Relaxed structures: MoSn2O6

In MoSn2O6, every Mo atom was replaced by V, Cr or W. Each began in the structure of MoSn2O6, and the atoms and the lattice relaxed within its symmetry.

MoSn2O6 (P42/mnm), spin-polarized, relaxed in PBEsol (VASP) (doubtful):
{"group": "P4_2/mnm", "cell": {"a": 4.714, "c": 9.733}, "sites": [["Mo", "2a", 0, 0, 0], ["O", "4f", 0.2051, 0.7949, 0.5], ["O", "8j", 0.189, 0.811, 0.1603], ["Sn", "4e", 0, 0, 0.3335]]}

VSn2O6 (P42/mnm), spin-polarized, not the ground state, relaxed in PBEsol (VASP):
{"group": "P4_2/mnm", "cell": {"a": 4.658, "c": 9.439}, "sites": [["O", "4f", 0.209, 0.791, 0.5], ["O", "8j", 0.1886, 0.8114, 0.158], ["Sn", "4e", 0, 0, 0.3336], ["V", "2a", 0, 0, 0]]}

CrSn2O6 (P42/mnm), spin-polarized, relaxed in PBEsol (VASP):
{"group": "P4_2/mnm", "cell": {"a": 4.644, "c": 9.381}, "sites": [["Cr", "2a", 0, 0, 0], ["O", "4f", 0.2101, 0.7899, 0.5], ["O", "8j", 0.1882, 0.8118, 0.1568], ["Sn", "4e", 0, 0, 0.3334]]}

WSn2O6 (P42/mnm), relaxed in PBEsol (VASP):
{"group": "P4_2/mnm", "cell": {"a": 4.765, "c": 9.852}, "sites": [["O", "4f", 0.209, 0.791, 0.5], ["O", "8j", 0.1855, 0.8145, 0.1553], ["Sn", "4e", 0, 0, 0.334], ["W", "2a", 0, 0, 0]]}

VSn2O6 (P42/mnm), held on the lattice of MoSn2O6, spin-polarized, relaxed in r2SCAN (VASP):
{"group": "P4_2/mnm", "cell": {"a": 4.729, "c": 9.64}, "sites": [["O", "4f", 0.2074, 0.7926, 0.5], ["O", "8j", 0.1886, 0.8114, 0.1594], ["Sn", "4e", 0, 0, 0.3333], ["V", "2a", 0, 0, 0]]}

VSn2O6 (P42/mnm), held on the lattice of MoSn2O6, spin-polarized, relaxed in PBEsol (VASP):
{"group": "P4_2/mnm", "cell": {"a": 4.714, "c": 9.735}, "sites": [["O", "4f", 0.2082, 0.7918, 0.5], ["O", "8j", 0.1869, 0.8131, 0.1579], ["Sn", "4e", 0, 0, 0.3338], ["V", "2a", 0, 0, 0]]}
